Relaxed structures: In2Ga5PAs6

One point defect at a time was put into In2Ga5PAs6: In vacancy (site 2 of 2); As interstitial; O interstitial. The perfect cell has 42 atoms. Its lattice was held, and the atoms relaxed.

In2Ga5PAs6 (R3m), relaxed in HSE06:
{"group": "R3m", "cell": {"a": 4.08, "c": 70.228}, "sites": [["As", "3a", 0, 0, 0.1118], ["As", "3a", 0, 0, 0.2484], ["As", "3a", 0, 0, 0.3933], ["As", "3a", 0, 0, 0.6745], ["As", "3a", 0, 0, 0.8246], ["As", "3a", 0, 0, 0.9614], ["Ga", "3a", 0, 0, 0.1467], ["Ga", "3a", 0, 0, 0.2834], ["Ga", "3a", 0, 0, 0.5703], ["Ga", "3a", 0, 0, 0.8597], ["Ga", "3a", 0, 0, 0.9965], ["In", "3a", 0, 0, 0.4306], ["In", "3a", 0, 0, 0.7121], ["P", "3a", 0, 0, 0.5366]]}

In2Ga5PAs6 (R3m), relaxed in r2SCANh:
{"group": "R3m", "cell": {"a": 4.062, "c": 69.978}, "sites": [["As", "3a", 0, 0, 0.112], ["As", "3a", 0, 0, 0.2484], ["As", "3a", 0, 0, 0.3934], ["As", "3a", 0, 0, 0.6744], ["As", "3a", 0, 0, 0.8247], ["As", "3a", 0, 0, 0.9614], ["Ga", "3a", 0, 0, 0.1468], ["Ga", "3a", 0, 0, 0.2834], ["Ga", "3a", 0, 0, 0.5704], ["Ga", "3a", 0, 0, 0.8597], ["Ga", "3a", 0, 0, 0.9964], ["In", "3a", 0, 0, 0.4307], ["In", "3a", 0, 0, 0.712], ["P", "3a", 0, 0, 0.5366]]}

A neutral In vacancy (site 2 of 2) in In2Ga5PAs6 (R3m), 42-atom cell, spin-polarized, relaxed in r2SCAN:
41
Lattice="6.1072 -3.526 0 -6.1072 -3.526 0 2.0357 -1.1753 -23.383" pbc="T T T"
As 2.037 -3.526 -22.761
As 6.108 -3.527 -22.761
As -2.035 -3.526 -22.745
In 2.035 -3.526 -20.073
In 6.107 -3.525 -20.073
As 2.434 -6.106 -19.315
As -2.036 -5.417 -19.313
As -0.398 -2.58 -19.313
In -2.036 -5.855 -16.713
In 2.054 -5.887 -16.714
In -0.018 -2.361 -16.713
As 0.014 -4.71 -15.587
As 4.071 -4.685 -15.588
As 2.021 -1.183 -15.588
Ga 0.009 -4.707 -13.138
Ga 4.071 -4.69 -13.138
Ga 2.025 -1.18 -13.138
As -2.036 -3.526 -12.34
As 2.035 -3.526 -12.315
As 6.107 -3.526 -12.315
Ga -2.036 -3.526 -9.857
Ga 2.035 -3.525 -9.843
Ga 6.106 -3.526 -9.843
P -2.036 -5.875 -9.121
P 2.037 -5.877 -9.121
P -0.002 -2.351 -9.121
Ga -2.036 -5.875 -6.736
Ga 2.037 -5.877 -6.736
Ga -0.002 -2.352 -6.736
As 0 -4.701 -5.928
As 4.073 -4.7 -5.928
As 2.035 -1.177 -5.928
Ga -4.071 -4.699 -3.447
Ga 0.004 -4.703 -3.447
Ga 4.07 -4.703 -3.447
As 0.004 -7.051 -2.651
As -2.038 -3.525 -2.652
As 2.037 -3.53 -2.651
Ga 0.014 -7.045 -0.155
Ga -2.048 -3.519 -0.154
Ga 2.037 -3.542 -0.155

A neutral In vacancy (site 2 of 2) in In2Ga5PAs6 (R3m), 42-atom cell, spin-polarized, relaxed in PBEsol (doubtful: it relaxed to a cell whose proportions differ from the given one's by over 8%):
41
Lattice="6.0942 -3.5185 0 -6.0942 -3.5185 0 2.0314 -1.1728 -23.3267" pbc="T T T"
As 2.035 -3.52 -22.706
As 6.097 -3.521 -22.706
As -2.028 -3.52 -22.481
In -0.001 -7.035 -20.017
In 2.029 -3.519 -20.017
As 2.491 -6.129 -19.315
As -2.034 -5.334 -19.314
As -0.461 -2.609 -19.314
In 2.055 -5.878 -16.724
In -2.033 -5.832 -16.723
In -0.029 -2.36 -16.723
As 0.02 -4.703 -15.576
As 4.06 -4.665 -15.576
As 2.007 -1.184 -15.576
Ga 0.01 -4.697 -13.125
Ga 4.062 -4.677 -13.125
Ga 2.018 -1.179 -13.125
As -2.033 -3.517 -12.327
As 2.03 -3.518 -12.295
As 6.093 -3.518 -12.295
Ga -2.033 -3.518 -9.84
Ga 2.03 -3.518 -9.821
Ga 6.093 -3.518 -9.821
P -2.032 -5.861 -9.104
P 2.033 -5.865 -9.103
P -0.003 -2.346 -9.104
Ga -2.031 -5.862 -6.72
Ga 2.034 -5.865 -6.717
Ga -0.002 -2.347 -6.72
As 0 -4.691 -5.906
As 4.065 -4.689 -5.906
As 2.031 -1.175 -5.906
Ga 0.002 -4.693 -3.423
Ga 4.064 -4.692 -3.423
Ga 2.033 -1.174 -3.423
As 0.006 -7.035 -2.617
As -2.034 -3.517 -2.618
As 2.033 -3.525 -2.617
Ga 0.065 -7.003 -0.12
Ga 2.035 -3.591 -0.12
Ga -2.089 -3.485 -0.12

A neutral In vacancy (site 2 of 2) in In2Ga5PAs6 (R3m), 42-atom cell, spin-polarized, relaxed in r2SCANh:
41
Lattice="6.0928 -3.5177 0 -6.0928 -3.5177 0 2.0309 -1.1726 -23.3259" pbc="T T T"
As -2.032 -3.517 -22.857
As 2.029 -3.517 -22.673
As 6.091 -3.516 -22.673
In 0.006 -7.027 -19.988
In 2.027 -3.527 -19.988
As 2.423 -6.089 -19.251
As -2.036 -5.448 -19.237
As -0.362 -2.549 -19.237
In 2.047 -5.872 -16.666
In -2.031 -5.847 -16.647
In -0.014 -2.353 -16.647
As 0.014 -4.698 -15.541
As 4.059 -4.682 -15.538
As 2.023 -1.174 -15.538
Ga 0.009 -4.696 -13.097
Ga 4.061 -4.68 -13.095
Ga 2.021 -1.177 -13.095
As -2.031 -3.518 -12.301
As 2.03 -3.517 -12.279
As 6.092 -3.517 -12.279
Ga -2.031 -3.518 -9.832
Ga 2.03 -3.517 -9.818
Ga 6.092 -3.517 -9.818
P -2.032 -5.861 -9.098
P 2.031 -5.863 -9.099
P -0.002 -2.345 -9.098
Ga -2.032 -5.861 -6.725
Ga 2.031 -5.863 -6.726
Ga -0.003 -2.345 -6.725
As 0 -4.69 -5.918
As 4.061 -4.689 -5.918
As 2.029 -1.172 -5.918
Ga -4.064 -4.688 -3.457
Ga 0.001 -4.691 -3.457
Ga 4.059 -4.69 -3.457
As -2.033 -3.517 -2.655
As 2.03 -3.517 -2.654
As 6.092 -3.517 -2.654
Ga -1.994 -3.539 -0.18
Ga 2.029 -3.473 -0.178
Ga 6.053 -3.538 -0.178

A neutral As interstitial in In2Ga5PAs6 (R3m), 42-atom cell, spin-polarized, relaxed in r2SCAN:
43
Lattice="6.1072 -3.526 0 -6.1072 -3.526 0 2.0357 -1.1753 -23.383" pbc="T T T"
As 0.13 -7.076 -22.918
As 3.972 -7.044 -22.934
As 3.259 -3.114 -22.451
As 0.853 -3.152 -22.418
In -0.032 -7.025 -20.263
In -2.024 -3.487 -20.276
In 2.004 -3.462 -19.895
As 2.025 -5.906 -19.175
As -1.982 -5.787 -19.093
As -0.097 -2.258 -19.057
In 2.033 -5.841 -16.554
In -2.001 -5.79 -16.493
In -0.048 -2.265 -16.462
As -4.072 -4.652 -15.502
As 0.034 -4.636 -15.484
As 4.023 -4.624 -15.481
Ga -4.073 -4.69 -13.076
Ga 0.008 -4.696 -13.062
Ga 4.054 -4.691 -13.061
As -2.036 -3.524 -12.297
As 2.031 -3.514 -12.28
As 6.102 -3.527 -12.295
Ga -2.036 -3.555 -9.855
Ga 6.107 -3.557 -9.853
Ga 2.036 -3.551 -9.845
P 2.034 -5.909 -9.155
P 4.075 -2.383 -9.151
P -0.001 -2.388 -9.15
Ga 2.034 -5.936 -6.805
Ga 0.001 -2.42 -6.801
Ga 4.078 -2.41 -6.801
As 0.003 -4.772 -5.994
As 4.076 -4.769 -6.032
As 2.035 -1.241 -6.032
Ga 4.071 -4.81 -3.602
Ga 2.047 -1.278 -3.602
Ga 0.003 -4.822 -3.546
As 6.111 -3.669 -2.79
As -2.039 -3.626 -2.808
As 2.053 -3.624 -2.826
Ga -2.205 -3.629 -0.391
Ga 2.225 -3.607 -0.417
Ga 0.022 -0.052 -0.362

A neutral As interstitial in In2Ga5PAs6 (R3m), 42-atom cell, spin-polarized, relaxed in PBEsol (doubtful: it relaxed to a cell whose proportions differ from the given one's by over 8%):
43
Lattice="6.0942 -3.5185 0 -6.0942 -3.5185 0 2.0314 -1.1728 -23.3267" pbc="T T T"
As 0.115 -7.043 -22.864
As 3.951 -7.025 -22.893
As 3.277 -3.039 -22.359
As 0.8 -3.071 -22.337
In -2.006 -3.51 -20.256
In 6.071 -3.517 -20.229
In 2.025 -3.504 -19.867
As 2.037 -5.94 -19.124
As -1.965 -5.799 -19.048
As -0.077 -2.29 -19.031
In -1.989 -5.774 -16.456
In 2.031 -5.83 -16.516
In -0.05 -2.258 -16.441
As -4.064 -4.647 -15.462
As 0.041 -4.62 -15.44
As 4.016 -4.613 -15.44
Ga -4.065 -4.689 -13.033
Ga 0.01 -4.692 -13.015
Ga 4.047 -4.689 -13.016
As -2.031 -3.524 -12.262
As 6.09 -3.527 -12.26
As 2.028 -3.513 -12.241
Ga -2.032 -3.551 -9.818
Ga 6.094 -3.554 -9.817
Ga 2.032 -3.546 -9.806
P 2.03 -5.899 -9.137
P -0.001 -2.385 -9.129
P 4.067 -2.38 -9.131
Ga 2.028 -5.922 -6.791
Ga -0.001 -2.413 -6.783
Ga 4.069 -2.402 -6.786
As 0.002 -4.759 -5.983
As 4.063 -4.755 -6.021
As 2.031 -1.235 -6.022
Ga 4.053 -4.794 -3.595
Ga 2.045 -1.271 -3.595
Ga 0.002 -4.803 -3.541
As 6.095 -3.655 -2.806
As -2.034 -3.61 -2.805
As 2.041 -3.607 -2.815
Ga -2.177 -3.591 -0.39
Ga 2.181 -3.574 -0.404
Ga -0.001 -0.064 -0.388

A neutral O interstitial in In2Ga5PAs6 (R3m), 42-atom cell, relaxed in r2SCAN:
43
Lattice="6.1072 -3.526 0 -6.1072 -3.526 0 2.0357 -1.1753 -23.383" pbc="T T T"
As 0.267 -7.138 -22.893
As -1.828 -3.714 -22.893
As 1.807 -3.394 -22.662
O 3.327 -4.271 -22.469
In 5.98 -3.485 -20.281
In -2.135 -3.437 -20.281
In 1.798 -3.389 -20.032
As -2.142 -5.795 -19.236
As 1.912 -5.825 -19.236
As -0.229 -2.219 -19.059
In 1.996 -5.862 -16.62
In -2.068 -5.849 -16.62
In -0.075 -2.307 -16.464
As -4.089 -4.673 -15.554
As -0.033 -4.7 -15.554
As 3.984 -4.651 -15.524
Ga -4.072 -4.692 -13.117
Ga -0.009 -4.706 -13.117
Ga 4.045 -4.686 -13.096
As -2.036 -3.521 -12.325
As 2.019 -3.516 -12.313
As 6.103 -3.528 -12.325
Ga -2.011 -3.54 -9.873
Ga 2.054 -3.536 -9.865
Ga 6.132 -3.541 -9.873
P 2.065 -5.893 -9.161
P 0.025 -2.365 -9.154
P 4.101 -2.368 -9.161
Ga -1.98 -5.908 -6.8
Ga 2.091 -5.909 -6.8
Ga 0.051 -2.38 -6.796
As 0.062 -4.734 -6.007
As 4.127 -4.734 -5.999
As 2.095 -1.213 -6.007
Ga 0.088 -4.759 -3.561
Ga -3.978 -4.749 -3.561
Ga 4.148 -4.746 -3.552
As -1.94 -3.581 -2.776
As 6.203 -3.582 -2.776
As 2.112 -3.57 -2.742
Ga 2.451 -3.766 -0.332
Ga -1.905 -3.683 -0.336
Ga -5.906 -3.56 -0.336

A neutral O interstitial in In2Ga5PAs6 (R3m), 42-atom cell, relaxed in PBEsol (doubtful: it relaxed to a cell whose proportions differ from the given one's by over 8%):
43
Lattice="6.0942 -3.5185 0 -6.0942 -3.5185 0 2.0314 -1.1728 -23.3267" pbc="T T T"
As 0.286 -7.141 -22.844
As -1.798 -3.714 -22.844
As 1.822 -3.398 -22.597
O 3.349 -4.279 -22.374
In 5.941 -3.469 -20.256
In -2.151 -3.411 -20.256
In 1.756 -3.36 -19.978
As -2.156 -5.768 -19.2
As 1.885 -5.804 -19.2
As -0.266 -2.192 -18.999
In -2.069 -5.834 -16.595
In 1.986 -5.846 -16.595
In -0.085 -2.297 -16.413
As -4.08 -4.658 -15.517
As -0.038 -4.693 -15.517
As 3.961 -4.632 -15.481
Ga -4.063 -4.681 -13.076
Ga -0.009 -4.696 -13.076
Ga 4.034 -4.675 -13.05
As -2.031 -3.513 -12.291
As 2.012 -3.507 -12.276
As 6.09 -3.521 -12.291
Ga -2.002 -3.535 -9.838
Ga 2.052 -3.53 -9.827
Ga 6.123 -3.536 -9.838
P 2.065 -5.883 -9.143
P 0.027 -2.361 -9.133
P 4.096 -2.365 -9.143
Ga 2.091 -5.899 -6.786
Ga 0.054 -2.377 -6.779
Ga 4.123 -2.38 -6.786
As 0.065 -4.726 -5.997
As 4.121 -4.725 -5.985
As 2.094 -1.212 -5.997
Ga 0.09 -4.751 -3.556
Ga -3.966 -4.739 -3.556
Ga 4.139 -4.735 -3.54
As -1.932 -3.574 -2.776
As 6.192 -3.577 -2.776
As 2.105 -3.561 -2.74
Ga 2.455 -3.763 -0.338
Ga -1.873 -3.691 -0.343
Ga -5.865 -3.569 -0.343

A neutral O interstitial in In2Ga5PAs6 (R3m), 42-atom cell, relaxed in HSE06:
43
Lattice="6.1207 -3.5338 0 -6.1207 -3.5338 0 2.0402 -1.1779 -23.4095" pbc="T T T"
As 0.249 -7.144 -22.904
As -1.849 -3.712 -22.904
As 1.796 -3.393 -22.679
O 3.31 -4.267 -22.527
In -2.13 -3.456 -20.287
In 6.009 -3.495 -20.287
In 1.814 -3.403 -20.052
As -2.138 -5.818 -19.254
As 1.929 -5.841 -19.254
As -0.215 -2.232 -19.087
In -2.07 -5.864 -16.635
In 2.003 -5.877 -16.635
In -0.071 -2.315 -16.491
As -4.098 -4.686 -15.583
As -0.031 -4.71 -15.583
As 3.999 -4.664 -15.555
Ga -4.082 -4.703 -13.137
Ga -0.008 -4.715 -13.137
Ga 4.056 -4.697 -13.117
As -2.041 -3.529 -12.345
As 2.025 -3.525 -12.335
As 6.116 -3.536 -12.345
Ga -2.015 -3.548 -9.886
Ga 2.059 -3.545 -9.879
Ga 6.145 -3.548 -9.886
P 2.069 -5.906 -9.175
P 0.026 -2.371 -9.17
P 4.109 -2.373 -9.175
Ga -1.984 -5.921 -6.808
Ga 2.096 -5.923 -6.808
Ga 0.053 -2.387 -6.805
As 0.062 -4.745 -6.013
As 4.139 -4.745 -6.01
As 2.1 -1.215 -6.013
Ga -3.984 -4.76 -3.559
Ga 0.09 -4.771 -3.559
Ga 4.164 -4.76 -3.556
As -1.942 -3.589 -2.771
As 2.125 -3.583 -2.751
As 6.218 -3.591 -2.771
Ga 2.448 -3.769 -0.332
Ga -1.929 -3.682 -0.322
Ga -5.937 -3.556 -0.322

A neutral O interstitial in In2Ga5PAs6 (R3m), 42-atom cell, relaxed in r2SCANh:
43
Lattice="6.0928 -3.5177 0 -6.0928 -3.5177 0 2.0309 -1.1726 -23.3259" pbc="T T T"
As 0.261 -7.117 -22.833
As -1.83 -3.703 -22.833
As 1.797 -3.383 -22.606
O 3.311 -4.257 -22.424
In 5.972 -3.478 -20.227
In -2.126 -3.433 -20.227
In 1.799 -3.384 -19.985
As -2.134 -5.785 -19.188
As 1.912 -5.813 -19.188
As -0.222 -2.217 -19.017
In -2.061 -5.837 -16.578
In 1.993 -5.85 -16.578
In -0.073 -2.303 -16.428
As -4.079 -4.664 -15.52
As -0.031 -4.689 -15.52
As 3.977 -4.642 -15.49
Ga -4.063 -4.681 -13.087
Ga -0.008 -4.694 -13.087
Ga 4.036 -4.676 -13.066
As -2.031 -3.513 -12.297
As 2.015 -3.508 -12.287
As 6.088 -3.52 -12.297
Ga -2.007 -3.531 -9.85
Ga 6.117 -3.532 -9.85
Ga 2.049 -3.528 -9.842
P 2.059 -5.879 -9.14
P 0.025 -2.359 -9.134
P 4.09 -2.362 -9.14
Ga -1.976 -5.894 -6.782
Ga 2.085 -5.895 -6.782
Ga 0.051 -2.375 -6.778
As 0.061 -4.722 -5.991
As 4.117 -4.722 -5.985
As 2.089 -1.21 -5.991
Ga -3.969 -4.738 -3.549
Ga 0.088 -4.747 -3.549
Ga 4.14 -4.735 -3.543
As -1.935 -3.572 -2.767
As 6.188 -3.573 -2.767
As 2.109 -3.563 -2.735
Ga 2.444 -3.756 -0.329
Ga -1.907 -3.671 -0.331
Ga -5.898 -3.548 -0.331
